Relaxed structures: V2WSi2

In V2WSi2, every W atom was replaced by Mo or Ta. Each began in the structure of V2WSi2, and the atoms and the lattice relaxed within its symmetry.

V2WSi2 (P4/mbm), relaxed in optB86b-vdW (VASP):
{"group": "P4/mbm", "cell": {"a": 6.465, "c": 3.219}, "sites": [["Si", "4h", 0.1305, 0.3695, 0.5], ["V", "4g", 0.1675, 0.6675, 0], ["W", "2b", 0, 0, 0.5]]}

V2WSi2 (P4/mbm), relaxed in rSCAN (GPAW):
{"group": "P4/mbm", "cell": {"a": 6.447, "c": 3.236}, "sites": [["Si", "4h", 0.1301, 0.3699, 0.5], ["V", "4g", 0.1679, 0.6679, 0], ["W", "2b", 0, 0, 0.5]]}

V2WSi2 (P4/mbm), relaxed in rMS-RPBEl (VASP):
{"group": "P4/mbm", "cell": {"a": 6.453, "c": 3.228}, "sites": [["Si", "4h", 0.1305, 0.3695, 0.5], ["V", "4g", 0.1674, 0.6674, 0], ["W", "2b", 0, 0, 0.5]]}

V2MoSi2 (P4/mbm), relaxed in optB86b-vdW (VASP):
{"group": "P4/mbm", "cell": {"a": 6.455, "c": 3.234}, "sites": [["Mo", "2b", 0, 0, 0.5], ["Si", "4h", 0.1307, 0.3693, 0.5], ["V", "4g", 0.1676, 0.6676, 0]]}

V2MoSi2 (P4/mbm), relaxed in rSCAN (GPAW):
{"group": "P4/mbm", "cell": {"a": 6.44, "c": 3.251}, "sites": [["Mo", "2b", 0, 0, 0.5], ["Si", "4h", 0.1302, 0.3698, 0.5], ["V", "4g", 0.168, 0.668, 0]]}

V2MoSi2 (P4/mbm), relaxed in rMS-RPBEl (VASP):
{"group": "P4/mbm", "cell": {"a": 6.449, "c": 3.245}, "sites": [["Mo", "2b", 0, 0, 0.5], ["Si", "4h", 0.1307, 0.3693, 0.5], ["V", "4g", 0.1673, 0.6673, 0]]}

V2TaSi2 (P4/mbm), relaxed in PBEsol (our DFT code):
{"group": "P4/mbm", "cell": {"a": 6.561, "c": 3.182}, "sites": [["Si", "4h", 0.1284, 0.3716, 0.5], ["Ta", "2b", 0, 0, 0.5], ["V", "4g", 0.1683, 0.6683, 0]]}

V2TaSi2 (P4/mbm), relaxed in rSCAN (GPAW):
{"group": "P4/mbm", "cell": {"a": 6.572, "c": 3.23}, "sites": [["Si", "4h", 0.1276, 0.3724, 0.5], ["Ta", "2b", 0, 0, 0.5], ["V", "4g", 0.1698, 0.6698, 0]]}
